Relaxed structures: Ga2Al2PAs3

In Ga2Al2PAs3, a fraction x of the Ga atoms was replaced by In. Every composition used one cell of 8 atoms with 2 of these sites, and the atoms and the lattice relaxed.

InGaAl2PAs3 (Amm2), relaxed in PBEsol (VASP):
{"group": "Amm2", "cell": {"a": 4.048, "b": 8.111, "c": 11.419}, "sites": [["Al", "4e", 0.5, 0.2435, 0.2522], ["As", "2b", 0.5, 0, 0.8626], ["As", "4d", 0, 0.2402, 0.6303], ["Ga", "2a", 0, 0, 0.4964], ["In", "2a", 0, 0, 0.0002], ["P", "2b", 0.5, 0, 0.3758]]}

In2Al2PAs3 (Amm2), relaxed in PBEsol (VASP):
{"group": "Amm2", "cell": {"a": 4.126, "b": 8.225, "c": 11.645}, "sites": [["Al", "4e", 0.5, 0.2441, 0.2521], ["As", "2b", 0.5, 0, 0.8636], ["As", "4d", 0, 0.2497, 0.6357], ["In", "2a", 0, 0, 0.4959], ["In", "2a", 0, 0, 0.9996], ["P", "2b", 0.5, 0, 0.3654]]}
